Relaxed structures: HfZr3Sb2P2

One point defect at a time was put into HfZr3Sb2P2: Zr vacancy (site 1 of 3); Hf-on-Sb antisite (next to 3 Hf and 3 Zr); Hf vacancy. The perfect cell has 32 atoms. Its lattice was held, and the atoms relaxed.

A neutral Zr vacancy (site 1 of 3) in HfZr3Sb2P2 (P3m1), 32-atom cell, relaxed in r2SCAN:
{"group": "P3m1", "cell": {"a": 7.672, "c": 13.254}, "sites": [["Hf", "1b", "1/3", "2/3", 0.9981], ["Hf", "3d", 0.3394, 0.1697, 0.9967], ["P", "1c", "2/3", "1/3", 0.1008], ["P", "1c", "2/3", "1/3", 0.6045], ["P", "3d", 0.1655, 0.3311, 0.0973], ["P", "3d", 0.1675, 0.335, 0.6066], ["Sb", "1a", 0, 0, 0.8548], ["Sb", "1b", "1/3", "2/3", 0.3518], ["Sb", "3d", 0.0095, 0.5047, 0.8529], ["Sb", "3d", 0.3343, 0.1672, 0.3516], ["Zr", "1a", 0, 0, 0.2041], ["Zr", "1a", 0, 0, 0.4978], ["Zr", "3d", 0.0019, 0.501, 0.204], ["Zr", "3d", 0.0029, 0.5015, 0.5011], ["Zr", "3d", 0.3336, 0.1668, 0.7081]]}

A neutral Zr vacancy (site 1 of 3) in HfZr3Sb2P2 (P3m1), 32-atom cell, relaxed in PBEsol:
{"group": "P3m1", "cell": {"a": 7.569, "c": 13.196}, "sites": [["Hf", "1b", "1/3", "2/3", 0.9996], ["Hf", "3d", 0.3391, 0.1696, 0.9968], ["P", "1c", "2/3", "1/3", 0.1007], ["P", "1c", "2/3", "1/3", 0.6042], ["P", "3d", 0.1653, 0.3305, 0.0977], ["P", "3d", 0.1704, 0.3408, 0.6083], ["Sb", "1a", 0, 0, 0.8543], ["Sb", "1b", "1/3", "2/3", 0.3517], ["Sb", "3d", 0.0125, 0.5063, 0.8511], ["Sb", "3d", 0.3334, 0.1667, 0.3519], ["Zr", "1a", 0, 0, 0.2039], ["Zr", "1a", 0, 0, 0.5], ["Zr", "3d", 0.0014, 0.5007, 0.2037], ["Zr", "3d", 0.0025, 0.5012, 0.5009], ["Zr", "3d", 0.3327, 0.1664, 0.7071]]}

A neutral Hf-on-Sb antisite (next to 3 Hf and 3 Zr) in HfZr3Sb2P2 (P3m1), 32-atom cell, relaxed in r2SCAN:
{"group": "P3m1", "cell": {"a": 7.672, "c": 13.254}, "sites": [["Hf", "1a", 0, 0, 0.8541], ["Hf", "1b", "1/3", "2/3", 0.0019], ["Hf", "3d", 0.3393, 0.1696, 0.0034], ["P", "1c", "2/3", "1/3", 0.1023], ["P", "1c", "2/3", "1/3", 0.6006], ["P", "3d", 0.1671, 0.3342, 0.6009], ["P", "3d", 0.1672, 0.3344, 0.1015], ["Sb", "1b", "1/3", "2/3", 0.3516], ["Sb", "3d", 0.0002, 0.5001, 0.8549], ["Sb", "3d", 0.3323, 0.1661, 0.3515], ["Zr", "1a", 0, 0, 0.2041], ["Zr", "1a", 0, 0, 0.4991], ["Zr", "1b", "1/3", "2/3", 0.7043], ["Zr", "3d", 0.0023, 0.5012, 0.4979], ["Zr", "3d", 0.0025, 0.5012, 0.2055], ["Zr", "3d", 0.3385, 0.1692, 0.7027]]}

A neutral Hf-on-Sb antisite (next to 3 Hf and 3 Zr) in HfZr3Sb2P2 (P3m1), 32-atom cell, relaxed in PBEsol:
{"group": "P3m1", "cell": {"a": 7.569, "c": 13.196}, "sites": [["Hf", "1a", 0, 0, 0.8534], ["Hf", "1b", "1/3", "2/3", 0.0024], ["Hf", "3d", 0.3385, 0.1692, 0.0034], ["P", "1c", "2/3", "1/3", 0.1025], ["P", "1c", "2/3", "1/3", 0.6002], ["P", "3d", 0.1669, 0.3339, 0.6011], ["P", "3d", 0.167, 0.3341, 0.102], ["Sb", "1b", "1/3", "2/3", 0.3517], ["Sb", "3d", 0.0001, 0.5, 0.8544], ["Sb", "3d", 0.3323, 0.1662, 0.3517], ["Zr", "1a", 0, 0, 0.2042], ["Zr", "1a", 0, 0, 0.4995], ["Zr", "1b", "1/3", "2/3", 0.7037], ["Zr", "3d", 0.002, 0.501, 0.2052], ["Zr", "3d", 0.0022, 0.5011, 0.4984], ["Zr", "3d", 0.3389, 0.1695, 0.7022]]}

A neutral Hf vacancy in HfZr3Sb2P2 (P3m1), 32-atom cell, relaxed in r2SCAN:
{"group": "P3m1", "cell": {"a": 7.672, "c": 13.254}, "sites": [["Hf", "3d", 0.3341, 0.167, 0.9977], ["P", "1c", "2/3", "1/3", 0.0984], ["P", "1c", "2/3", "1/3", 0.6022], ["P", "3d", 0.1658, 0.3315, 0.6049], ["P", "3d", 0.1666, 0.3332, 0.0961], ["Sb", "1a", 0, 0, 0.8544], ["Sb", "1b", "1/3", "2/3", 0.3515], ["Sb", "3d", 0.0086, 0.5043, 0.8558], ["Sb", "3d", 0.3347, 0.1674, 0.3517], ["Zr", "1a", 0, 0, 0.2065], ["Zr", "1a", 0, 0, 0.4995], ["Zr", "1b", "1/3", "2/3", 0.7079], ["Zr", "3d", 0.0016, 0.5008, 0.4998], ["Zr", "3d", 0.0033, 0.5016, 0.2026], ["Zr", "3d", 0.3382, 0.1691, 0.7089]]}

A neutral Hf vacancy in HfZr3Sb2P2 (P3m1), 32-atom cell, relaxed in PBEsol:
{"group": "P3m1", "cell": {"a": 7.569, "c": 13.196}, "sites": [["Hf", "3d", 0.3333, 0.1666, 0.9986], ["P", "1c", "2/3", "1/3", 0.0991], ["P", "1c", "2/3", "1/3", 0.6027], ["P", "3d", 0.1655, 0.3311, 0.6049], ["P", "3d", 0.1697, 0.3394, 0.0945], ["Sb", "1a", 0, 0, 0.8542], ["Sb", "1b", "1/3", "2/3", 0.3519], ["Sb", "3d", 0.0115, 0.5057, 0.8569], ["Sb", "3d", 0.3337, 0.1668, 0.3516], ["Zr", "1a", 0, 0, 0.2044], ["Zr", "1a", 0, 0, 0.4998], ["Zr", "1b", "1/3", "2/3", 0.7064], ["Zr", "3d", 0.001, 0.5005, 0.5001], ["Zr", "3d", 0.0029, 0.5014, 0.2029], ["Zr", "3d", 0.3378, 0.1689, 0.7086]]}
